Relaxed structures: Mg5ZnS4Te2

In Mg5ZnS4Te2, every Zn atom was replaced by Sn or Hg. Each began in the structure of Mg5ZnS4Te2, and the atoms and the lattice relaxed within its symmetry.

Mg5ZnS4Te2 (P3m1), relaxed in HSE06 (VASP):
{"group": "P3m1", "cell": {"a": 4.162, "c": 20.36}, "sites": [["Mg", "1a", 0, 0, 0.1823], ["Mg", "1a", 0, 0, 0.8318], ["Mg", "1c", "2/3", "1/3", 0.0281], ["Mg", "1c", "2/3", "1/3", 0.3362], ["Mg", "1c", "2/3", "1/3", 0.6352], ["S", "1a", 0, 0, 0.3022], ["S", "1a", 0, 0, 0.6034], ["S", "1c", "2/3", "1/3", 0.1482], ["S", "1c", "2/3", "1/3", 0.4568], ["Te", "1a", 0, 0, 0.9687], ["Te", "1c", "2/3", "1/3", 0.7726], ["Zn", "1a", 0, 0, 0.4883]]}

Mg5ZnS4Te2 (P3m1), relaxed in r2SCAN (VASP):
{"group": "P3m1", "cell": {"a": 4.159, "c": 20.34}, "sites": [["Mg", "1a", 0, 0, 0.1826], ["Mg", "1a", 0, 0, 0.8317], ["Mg", "1c", "2/3", "1/3", 0.0283], ["Mg", "1c", "2/3", "1/3", 0.3365], ["Mg", "1c", "2/3", "1/3", 0.6347], ["S", "1a", 0, 0, 0.3026], ["S", "1a", 0, 0, 0.6029], ["S", "1c", "2/3", "1/3", 0.1484], ["S", "1c", "2/3", "1/3", 0.4572], ["Te", "1a", 0, 0, 0.9686], ["Te", "1c", "2/3", "1/3", 0.7723], ["Zn", "1a", 0, 0, 0.4883]]}

Mg5ZnS4Te2 (P3m1), relaxed in WC (GPAW):
{"group": "P3m1", "cell": {"a": 4.145, "c": 20.285}, "sites": [["Mg", "1a", 0, 0, 0.183], ["Mg", "1a", 0, 0, 0.8313], ["Mg", "1c", "2/3", "1/3", 0.0287], ["Mg", "1c", "2/3", "1/3", 0.3371], ["Mg", "1c", "2/3", "1/3", 0.6335], ["S", "1a", 0, 0, 0.3034], ["S", "1a", 0, 0, 0.6023], ["S", "1c", "2/3", "1/3", 0.1492], ["S", "1c", "2/3", "1/3", 0.4582], ["Te", "1a", 0, 0, 0.9683], ["Te", "1c", "2/3", "1/3", 0.7711], ["Zn", "1a", 0, 0, 0.488]]}

Mg5ZnS4Te2 (P3m1), relaxed in MS0 (VASP):
{"group": "P3m1", "cell": {"a": 4.161, "c": 20.429}, "sites": [["Mg", "1a", 0, 0, 0.1824], ["Mg", "1a", 0, 0, 0.8319], ["Mg", "1c", "2/3", "1/3", 0.0281], ["Mg", "1c", "2/3", "1/3", 0.3365], ["Mg", "1c", "2/3", "1/3", 0.6355], ["S", "1a", 0, 0, 0.3019], ["S", "1a", 0, 0, 0.6032], ["S", "1c", "2/3", "1/3", 0.1477], ["S", "1c", "2/3", "1/3", 0.4568], ["Te", "1a", 0, 0, 0.9685], ["Te", "1c", "2/3", "1/3", 0.7726], ["Zn", "1a", 0, 0, 0.4889]]}

Mg5SnS4Te2 (P3m1), unstable to distortion according to a learned potential, relaxed in PBEsol (VASP):
{"group": "P3m1", "cell": {"a": 4.237, "c": 21.208}, "sites": [["Mg", "1a", 0, 0, 0.1721], ["Mg", "1a", 0, 0, 0.8426], ["Mg", "1c", "2/3", "1/3", 0.0288], ["Mg", "1c", "2/3", "1/3", 0.3138], ["Mg", "1c", "2/3", "1/3", 0.657], ["S", "1a", 0, 0, 0.2873], ["S", "1a", 0, 0, 0.6264], ["S", "1c", "2/3", "1/3", 0.1443], ["S", "1c", "2/3", "1/3", 0.4304], ["Sn", "1a", 0, 0, 0.4874], ["Te", "1a", 0, 0, 0.9748], ["Te", "1c", "2/3", "1/3", 0.7891]]}

Mg5SnS4Te2 (P3m1), unstable to distortion according to a learned potential, relaxed in r2SCAN (VASP):
{"group": "P3m1", "cell": {"a": 4.239, "c": 21.396}, "sites": [["Mg", "1a", 0, 0, 0.1714], ["Mg", "1a", 0, 0, 0.8434], ["Mg", "1c", "2/3", "1/3", 0.028], ["Mg", "1c", "2/3", "1/3", 0.3132], ["Mg", "1c", "2/3", "1/3", 0.6592], ["S", "1a", 0, 0, 0.2858], ["S", "1a", 0, 0, 0.6282], ["S", "1c", "2/3", "1/3", 0.1428], ["S", "1c", "2/3", "1/3", 0.429], ["Sn", "1a", 0, 0, 0.4877], ["Te", "1a", 0, 0, 0.9748], ["Te", "1c", "2/3", "1/3", 0.7906]]}

Mg5SnS4Te2 (P3m1), unstable to distortion according to a learned potential, relaxed in WC (GPAW):
{"group": "P3m1", "cell": {"a": 4.237, "c": 21.192}, "sites": [["Mg", "1a", 0, 0, 0.1721], ["Mg", "1a", 0, 0, 0.8425], ["Mg", "1c", "2/3", "1/3", 0.0287], ["Mg", "1c", "2/3", "1/3", 0.314], ["Mg", "1c", "2/3", "1/3", 0.6568], ["S", "1a", 0, 0, 0.2874], ["S", "1a", 0, 0, 0.6263], ["S", "1c", "2/3", "1/3", 0.1443], ["S", "1c", "2/3", "1/3", 0.4308], ["Sn", "1a", 0, 0, 0.4875], ["Te", "1a", 0, 0, 0.9746], ["Te", "1c", "2/3", "1/3", 0.789]]}

Mg5SnS4Te2 (P3m1), unstable to distortion according to a learned potential, relaxed in MS0 (VASP):
{"group": "P3m1", "cell": {"a": 4.245, "c": 21.42}, "sites": [["Mg", "1a", 0, 0, 0.1719], ["Mg", "1a", 0, 0, 0.8429], ["Mg", "1c", "2/3", "1/3", 0.0279], ["Mg", "1c", "2/3", "1/3", 0.3143], ["Mg", "1c", "2/3", "1/3", 0.6585], ["S", "1a", 0, 0, 0.2861], ["S", "1a", 0, 0, 0.6276], ["S", "1c", "2/3", "1/3", 0.1426], ["S", "1c", "2/3", "1/3", 0.4297], ["Sn", "1a", 0, 0, 0.4879], ["Te", "1a", 0, 0, 0.9745], ["Te", "1c", "2/3", "1/3", 0.7901]]}

Mg5HgS4Te2 (P3m1), relaxed in PBEsol (VASP):
{"group": "P3m1", "cell": {"a": 4.216, "c": 20.489}, "sites": [["Hg", "1a", 0, 0, 0.4876], ["Mg", "1a", 0, 0, 0.1786], ["Mg", "1a", 0, 0, 0.8351], ["Mg", "1c", "2/3", "1/3", 0.0285], ["Mg", "1c", "2/3", "1/3", 0.3278], ["Mg", "1c", "2/3", "1/3", 0.6415], ["S", "1a", 0, 0, 0.2974], ["S", "1a", 0, 0, 0.6126], ["S", "1c", "2/3", "1/3", 0.1476], ["S", "1c", "2/3", "1/3", 0.448], ["Te", "1a", 0, 0, 0.9712], ["Te", "1c", "2/3", "1/3", 0.7781]]}

Mg5HgS4Te2 (P3m1), relaxed in r2SCAN (VASP):
{"group": "P3m1", "cell": {"a": 4.228, "c": 20.591}, "sites": [["Hg", "1a", 0, 0, 0.4883], ["Mg", "1a", 0, 0, 0.1781], ["Mg", "1a", 0, 0, 0.8356], ["Mg", "1c", "2/3", "1/3", 0.0277], ["Mg", "1c", "2/3", "1/3", 0.3275], ["Mg", "1c", "2/3", "1/3", 0.6432], ["S", "1a", 0, 0, 0.2964], ["S", "1a", 0, 0, 0.6135], ["S", "1c", "2/3", "1/3", 0.1463], ["S", "1c", "2/3", "1/3", 0.4469], ["Te", "1a", 0, 0, 0.9712], ["Te", "1c", "2/3", "1/3", 0.7794]]}

Mg5HgS4Te2 (P3m1), relaxed in WC (GPAW):
{"group": "P3m1", "cell": {"a": 4.219, "c": 20.48}, "sites": [["Hg", "1a", 0, 0, 0.4876], ["Mg", "1a", 0, 0, 0.1784], ["Mg", "1a", 0, 0, 0.8352], ["Mg", "1c", "2/3", "1/3", 0.0284], ["Mg", "1c", "2/3", "1/3", 0.3276], ["Mg", "1c", "2/3", "1/3", 0.6417], ["S", "1a", 0, 0, 0.2974], ["S", "1a", 0, 0, 0.6129], ["S", "1c", "2/3", "1/3", 0.1476], ["S", "1c", "2/3", "1/3", 0.4478], ["Te", "1a", 0, 0, 0.9712], ["Te", "1c", "2/3", "1/3", 0.7783]]}

Mg5HgS4Te2 (P3m1), relaxed in MS0 (VASP):
{"group": "P3m1", "cell": {"a": 4.227, "c": 20.647}, "sites": [["Hg", "1a", 0, 0, 0.4886], ["Mg", "1a", 0, 0, 0.1784], ["Mg", "1a", 0, 0, 0.8354], ["Mg", "1c", "2/3", "1/3", 0.0276], ["Mg", "1c", "2/3", "1/3", 0.3284], ["Mg", "1c", "2/3", "1/3", 0.6429], ["S", "1a", 0, 0, 0.2964], ["S", "1a", 0, 0, 0.613], ["S", "1c", "2/3", "1/3", 0.1459], ["S", "1c", "2/3", "1/3", 0.4475], ["Te", "1a", 0, 0, 0.9708], ["Te", "1c", "2/3", "1/3", 0.779]]}

Mg5SnS4Te2 (P3m1), held on the lattice of Mg5ZnS4Te2, relaxed in HSE06 (VASP):
{"group": "P3m1", "cell": {"a": 4.162, "c": 20.36}, "sites": [["Mg", "1a", 0, 0, 0.1706], ["Mg", "1a", 0, 0, 0.8427], ["Mg", "1c", "2/3", "1/3", 0.0293], ["Mg", "1c", "2/3", "1/3", 0.31], ["Mg", "1c", "2/3", "1/3", 0.6566], ["S", "1a", 0, 0, 0.2877], ["S", "1a", 0, 0, 0.6289], ["S", "1c", "2/3", "1/3", 0.1464], ["S", "1c", "2/3", "1/3", 0.4286], ["Sn", "1a", 0, 0, 0.4871], ["Te", "1a", 0, 0, 0.976], ["Te", "1c", "2/3", "1/3", 0.7901]]}

Mg5SnS4Te2 (P3m1), held on the lattice of Mg5ZnS4Te2, relaxed in PBEsol (VASP):
{"group": "P3m1", "cell": {"a": 4.145, "c": 20.288}, "sites": [["Mg", "1a", 0, 0, 0.1714], ["Mg", "1a", 0, 0, 0.8424], ["Mg", "1c", "2/3", "1/3", 0.0304], ["Mg", "1c", "2/3", "1/3", 0.3103], ["Mg", "1c", "2/3", "1/3", 0.6547], ["S", "1a", 0, 0, 0.2889], ["S", "1a", 0, 0, 0.6277], ["S", "1c", "2/3", "1/3", 0.1478], ["S", "1c", "2/3", "1/3", 0.4292], ["Sn", "1a", 0, 0, 0.4872], ["Te", "1a", 0, 0, 0.9758], ["Te", "1c", "2/3", "1/3", 0.7883]]}

Mg5SnS4Te2 (P3m1), held on the lattice of Mg5ZnS4Te2, relaxed in r2SCAN (VASP):
{"group": "P3m1", "cell": {"a": 4.159, "c": 20.34}, "sites": [["Mg", "1a", 0, 0, 0.1708], ["Mg", "1a", 0, 0, 0.8426], ["Mg", "1c", "2/3", "1/3", 0.0294], ["Mg", "1c", "2/3", "1/3", 0.31], ["Mg", "1c", "2/3", "1/3", 0.6563], ["S", "1a", 0, 0, 0.2879], ["S", "1a", 0, 0, 0.6291], ["S", "1c", "2/3", "1/3", 0.1464], ["S", "1c", "2/3", "1/3", 0.4284], ["Sn", "1a", 0, 0, 0.4873], ["Te", "1a", 0, 0, 0.9759], ["Te", "1c", "2/3", "1/3", 0.7898]]}

Mg5SnS4Te2 (P3m1), held on the lattice of Mg5ZnS4Te2, relaxed in WC (GPAW):
{"group": "P3m1", "cell": {"a": 4.145, "c": 20.285}, "sites": [["Mg", "1a", 0, 0, 0.1715], ["Mg", "1a", 0, 0, 0.8422], ["Mg", "1c", "2/3", "1/3", 0.0302], ["Mg", "1c", "2/3", "1/3", 0.3106], ["Mg", "1c", "2/3", "1/3", 0.6545], ["S", "1a", 0, 0, 0.2891], ["S", "1a", 0, 0, 0.6275], ["S", "1c", "2/3", "1/3", 0.1477], ["S", "1c", "2/3", "1/3", 0.4296], ["Sn", "1a", 0, 0, 0.4873], ["Te", "1a", 0, 0, 0.9756], ["Te", "1c", "2/3", "1/3", 0.7882]]}

Mg5SnS4Te2 (P3m1), held on the lattice of Mg5ZnS4Te2, relaxed in MS0 (VASP):
{"group": "P3m1", "cell": {"a": 4.163, "c": 20.409}, "sites": [["Mg", "1a", 0, 0, 0.171], ["Mg", "1a", 0, 0, 0.8424], ["Mg", "1c", "2/3", "1/3", 0.0289], ["Mg", "1c", "2/3", "1/3", 0.3115], ["Mg", "1c", "2/3", "1/3", 0.6561], ["S", "1a", 0, 0, 0.2877], ["S", "1a", 0, 0, 0.6288], ["S", "1c", "2/3", "1/3", 0.1455], ["S", "1c", "2/3", "1/3", 0.4294], ["Sn", "1a", 0, 0, 0.488], ["Te", "1a", 0, 0, 0.9753], ["Te", "1c", "2/3", "1/3", 0.7894]]}
